Relaxed structures: Ga2S3

Films of Ga2S3 with (010) faces were cut to different thicknesses. Each has the bulk's composition, and bare surfaces. The in-plane lattice was held at the bulk's, and all atoms relaxed.

Ga2S3 (Cc), relaxed in PBE (GPAW):
{"group": "Cc", "cell": {"a": 11.451, "b": 6.565, "c": 7.148, "beta": 121.06}, "sites": [["Ga", "4a", 0.297, 0.4345, 0.8804], ["Ga", "4a", 0.4564, 0.0973, 0.3705], ["S", "4a", 0.1596, 0.4108, 0.4961], ["S", "4a", 0.3264, 0.0873, 0.9863], ["S", "4a", 0.4996, 0.41, 0.5177]]}

The (010) surface of Ga2S3 (Cc), 6.6 Å film, relaxed in PBE (GPAW):
20
Lattice="9.8874 -0.0005 0 -0.8946 7.0922 0 0 0 17.5568" pbc="T T F"
S 5.225 6.467 6.238
S 7.732 2.787 6.416
S 0.796 4.711 6.361
Ga 6.366 4.714 7.24
Ga -0.416 6.22 7.434
Ga 6.301 1.272 7.52
Ga -0.129 2.979 7.543
S 1.479 1.202 7.599
S 4.671 3.052 7.67
S 2.799 5.772 8.796
S 7.743 5.772 8.761
S -0.273 3.052 9.887
S 6.423 1.202 9.958
Ga 1.358 1.272 10.036
Ga 4.815 2.978 10.014
Ga 4.528 6.22 10.123
Ga 1.423 4.714 10.317
S 2.788 2.787 11.14
S 5.74 4.711 11.195
S 0.281 6.468 11.319

The (010) surface of Ga2S3 (Cc), 9.8 Å film, relaxed in PBE (GPAW):
30
Lattice="9.8874 -0.0005 0 -0.8946 7.0922 0 0 0 20.8399" pbc="T T F"
S 5.487 6.284 5.637
S 0.862 4.708 6.307
S 7.776 2.633 6.518
Ga 6.257 4.561 6.975
Ga 6.971 0.573 7.34
Ga -0.33 6.238 7.337
Ga -0.062 3.062 7.636
S 1.504 1.218 7.713
S 4.346 3.679 7.802
S 7.546 6.046 8.349
S 6.292 1.064 9.644
S 2.495 6.037 9.74
Ga 4.894 2.926 9.829
S 9.376 3.686 9.768
Ga 1.855 0.728 10.065
Ga 1.408 4.274 10.775
Ga 4.446 6.472 11.011
S 9.823 0.14 11.072
S 2.943 2.491 11.1
S 5.845 4.61 11.196
S 7.993 2.499 12.491
S 4.793 0.133 13.038
S 1.057 4.764 13.127
Ga -0.51 6.608 13.204
Ga 0.117 2.692 13.503
Ga 6.524 4.12 13.5
Ga 6.704 1.015 13.865
S 7.329 6.179 14.321
S 1.309 1.162 14.533
S 5.934 2.738 15.203

The (010) surface of Ga2S3 (Cc), 13.1 Å film, relaxed in PBE (GPAW):
40
Lattice="9.8874 -0.0005 0 -0.8946 7.0922 0 0 0 24.1231" pbc="T T F"
S 5.612 6.282 5.557
S 0.936 4.69 6.405
S 7.837 2.639 6.485
Ga 6.321 4.559 6.928
Ga 7.031 0.57 7.279
Ga -0.286 6.259 7.327
S 1.536 1.225 7.743
Ga -0.058 3.059 7.702
S 4.366 3.718 7.695
S 7.592 6.049 8.33
S 6.278 1.07 9.548
Ga 4.868 2.926 9.716
S 9.324 3.576 9.846
S 2.462 5.962 9.837
Ga 1.87 0.69 10.091
Ga 1.352 4.162 10.858
Ga 4.495 6.48 10.944
S 5.957 4.646 10.971
S 2.994 2.463 11.068
S 9.833 0.231 11.156
S 4.889 0.232 12.967
S 7.938 2.462 13.055
S 1.013 4.647 13.152
Ga -0.449 6.481 13.179
Ga 6.295 4.162 13.265
Ga 6.814 0.689 14.032
S 4.38 3.576 14.277
S 7.406 5.962 14.287
Ga -0.076 2.927 14.408
S 1.334 1.07 14.575
S 2.649 6.05 15.793
S 6.48 1.225 16.38
Ga 4.886 3.058 16.421
S 9.309 3.717 16.428
Ga 2.087 0.571 16.845
Ga 4.658 6.258 16.796
Ga 1.377 4.56 17.195
S 2.893 2.64 17.638
S 5.88 4.69 17.718
S 0.668 6.282 18.566
